Computed properties of WMn3Zn4 (P4/mmm)

WMn3Zn4 was built from ReMn3Zn4 (P4/mmm; itself made from MnZn by substitution) by replacing Re by W.

How was it computed?
Structure relaxed by PBEsol in the program VASP. Relaxed separately: the machine-learned potential MACE-MPA-0.

Computing times, on virtual CPUs of a shared server
Method | k-points | One run
PBEsol (VASP) | 6×6×13 | 2.4 min on 6 CPUs
MACE-MPA-0 | n/a | under 1 s on 1 CPU
One run is the wall time to compute the 8-atom cell from scratch, at fixed geometry with those k-points, plus any analysis of its bands, orbitals and charges, which differs between methods.

A machine-learned potential finds that this structure, once disturbed, distorts and gains at least 37 meV per atom. The density of states is a broadened average over interpolated bands, and can be 20% or more from the value at the Fermi level itself. The formation energy's elemental references include antiferromagnetic fcc Mn. The spins were started parallel, and another order may lie lower.

Where are the atoms?
The crystal is tetragonal (P4/mmm). Its primitive cell in POSCAR format:
WMn3Zn4
1.0
6.1979 0 0
0 6.1979 0
0 0 2.779
Mn Zn W
3 4 1
Direct
0 0.5 0
0 0 0
0.5 0 0
0.2398 0.7602 0.5
0.2398 0.2398 0.5
0.7602 0.7602 0.5
0.7602 0.2398 0.5
0.5 0.5 0

What is known of its stability?
At 0 K, MACE-MPA-0 finds it unstable against strain. In PBEsol it is unstable against its elements.

What does the calculation predict?
Property | PBEsol | MACE-MPA-0
Formation energy (eV/atom) | 0.220 | 0.163
Spin moment per atom (μB) | 1.16 | n/a
Volume per atom (Å³) | 13.34 | 14.01
Density of states at E_F (states/eV per atom) | 0.56 | n/a

It has no band gap in PBEsol, and the states at the Fermi level are mainly Mn d.